Relaxed structures: Pb6SSe5

In Pb6SSe5, every Pb atom was replaced by Zn, Ge, Cd or Sn. Each began in the structure of Pb6SSe5, and the atoms and the lattice relaxed within its symmetry.

Cd6SSe5 (C2/m), relaxed in PBE (VASP):
{"group": "C2/m", "cell": {"a": 6.99, "b": 12.117, "c": 6.989, "beta": 109.52}, "sites": [["Cd", "4i", 0.2421, 0.5, 0.2522], ["Cd", "8j", 0.2442, 0.3376, 0.7459], ["S", "2d", 0, 0.5, 0.5], ["Se", "2a", 0, 0, 0], ["Se", "4g", 0, 0.3332, 0], ["Se", "4h", 0, 0.1672, 0.5]]}

Sn6SSe5 (C2/m), held on the lattice of Pb6SSe5, relaxed in PBE (VASP):
{"group": "C2/m", "cell": {"a": 7.572, "b": 13.118, "c": 7.573, "beta": 109.49}, "sites": [["S", "2d", 0, 0.5, 0.5], ["Se", "2a", 0, 0, 0], ["Se", "4g", 0, 0.3286, 0], ["Se", "4h", 0, 0.1637, 0.5], ["Sn", "4i", 0.2458, 0.5, 0.2649], ["Sn", "8j", 0.2489, 0.3363, 0.7525]]}
